Relaxed structures: MoSi2

In MoSi2, every Si atom was replaced by C, Sn or Pb. Each began in the structure of MoSi2, and the atoms and the lattice relaxed within its symmetry.

MoC2 (P6222), unstable to distortion according to a learned potential, relaxed in PBEsol (Quantum ESPRESSO):
{"group": "P6_222", "cell": {"a": 4.049, "c": 5.416}, "sites": [["C", "6j", 0.1516, 0.3031, 0.5], ["Mo", "3d", 0, 0.5, "1/6"]]}

MoSn2 (P6222), relaxed in PBEsol (Quantum ESPRESSO):
{"group": "P6_222", "cell": {"a": 5.177, "c": 7.402}, "sites": [["Mo", "3d", 0, 0.5, "1/6"], ["Sn", "6j", 0.1693, 0.3387, 0.5]]}
